Relaxed structures: GdPdAl

In GdPdAl, every Al atom was replaced by Ga, Ge or Sn. Each began in the structure of GdPdAl, and the atoms and the lattice relaxed within its symmetry.

GdPdAl (P-62m), spin-polarized, relaxed in PBEsol:
{"group": "P-62m", "cell": {"a": 7.134, "c": 4.016}, "sites": [["Al", "3g", 0, 0.2374, 0.5], ["Gd", "3f", 0, 0.5826, 0], ["Pd", "1a", 0, 0, 0], ["Pd", "2d", "1/3", "2/3", 0.5]]}

GdPdAl (P-62m), spin-polarized, relaxed in r2SCAN:
{"group": "P-62m", "cell": {"a": 7.093, "c": 4.169}, "sites": [["Al", "3g", 0, 0.2318, 0.5], ["Gd", "3f", 0, 0.5822, 0], ["Pd", "1a", 0, 0, 0], ["Pd", "2d", "1/3", "2/3", 0.5]]}

GdPdAl (P-62m), spin-polarized, relaxed in HSE06:
{"group": "P-62m", "cell": {"a": 7.26, "c": 4.02}, "sites": [["Al", "3g", 0, 0.2348, 0.5], ["Gd", "3f", 0, 0.5832, 0], ["Pd", "1a", 0, 0, 0], ["Pd", "2d", "1/3", "2/3", 0.5]]}

GdPdAl (P-62m), spin-polarized, relaxed in HISS:
{"group": "P-62m", "cell": {"a": 7.271, "c": 4.01}, "sites": [["Al", "3g", 0, 0.2343, 0.5], ["Gd", "3f", 0, 0.5834, 0], ["Pd", "1a", 0, 0, 0], ["Pd", "2d", "1/3", "2/3", 0.5]]}

GdPdGa (P-62m), spin-polarized, relaxed in r2SCAN:
{"group": "P-62m", "cell": {"a": 7.24, "c": 3.956}, "sites": [["Ga", "3g", 0, 0.2439, 0.5], ["Gd", "3f", 0, 0.5881, 0], ["Pd", "1a", 0, 0, 0], ["Pd", "2d", "1/3", "2/3", 0.5]]}

GdPdGa (P-62m), spin-polarized, relaxed in HISS:
{"group": "P-62m", "cell": {"a": 7.381, "c": 3.834}, "sites": [["Ga", "3g", 0, 0.2497, 0.5], ["Gd", "3f", 0, 0.5901, 0], ["Pd", "1a", 0, 0, 0], ["Pd", "2d", "1/3", "2/3", 0.5]]}

GdPdGe (P-62m), spin-polarized, relaxed in r2SCAN:
{"group": "P-62m", "cell": {"a": 7.247, "c": 3.908}, "sites": [["Gd", "3f", 0, 0.5922, 0], ["Ge", "3g", 0, 0.2523, 0.5], ["Pd", "1a", 0, 0, 0], ["Pd", "2d", "1/3", "2/3", 0.5]]}

GdPdGe (P-62m), spin-polarized, relaxed in HISS:
{"group": "P-62m", "cell": {"a": 7.243, "c": 3.894}, "sites": [["Gd", "3f", 0, 0.5917, 0], ["Ge", "3g", 0, 0.2497, 0.5], ["Pd", "1a", 0, 0, 0], ["Pd", "2d", "1/3", "2/3", 0.5]]}

GdPdSn (P-62m), spin-polarized, relaxed in r2SCAN:
{"group": "P-62m", "cell": {"a": 7.526, "c": 4.054}, "sites": [["Gd", "3f", 0, 0.5911, 0], ["Pd", "1a", 0, 0, 0], ["Pd", "2d", "1/3", "2/3", 0.5], ["Sn", "3g", 0, 0.2555, 0.5]]}

GdPdSn (P-62m), spin-polarized, relaxed in HSE06:
{"group": "P-62m", "cell": {"a": 7.538, "c": 4.042}, "sites": [["Gd", "3f", 0, 0.5907, 0], ["Pd", "1a", 0, 0, 0], ["Pd", "2d", "1/3", "2/3", 0.5], ["Sn", "3g", 0, 0.2543, 0.5]]}

GdPdSn (P-62m), spin-polarized, relaxed in HISS:
{"group": "P-62m", "cell": {"a": 7.524, "c": 4.036}, "sites": [["Gd", "3f", 0, 0.5908, 0], ["Pd", "1a", 0, 0, 0], ["Pd", "2d", "1/3", "2/3", 0.5], ["Sn", "3g", 0, 0.2539, 0.5]]}

GdPdSn (P-62m), held on the lattice of GdPdAl, spin-polarized, relaxed in PBEsol:
{"group": "P-62m", "cell": {"a": 7.134, "c": 4.016}, "sites": [["Gd", "3f", 0, 0.5857, 0], ["Pd", "1a", 0, 0, 0], ["Pd", "2d", "1/3", "2/3", 0.5], ["Sn", "3g", 0, 0.2542, 0.5]]}

GdPdSn (P-62m), held on the lattice of GdPdAl, spin-polarized, relaxed in r2SCAN:
{"group": "P-62m", "cell": {"a": 7.092, "c": 4.169}, "sites": [["Gd", "3f", 0, 0.5842, 0], ["Pd", "1a", 0, 0, 0], ["Pd", "2d", "1/3", "2/3", 0.5], ["Sn", "3g", 0, 0.2531, 0.5]]}

GdPdSn (P-62m), held on the lattice of GdPdAl, spin-polarized, relaxed in HISS:
{"group": "P-62m", "cell": {"a": 7.27, "c": 4.01}, "sites": [["Gd", "3f", 0, 0.5878, 0], ["Pd", "1a", 0, 0, 0], ["Pd", "2d", "1/3", "2/3", 0.5], ["Sn", "3g", 0, 0.2534, 0.5]]}
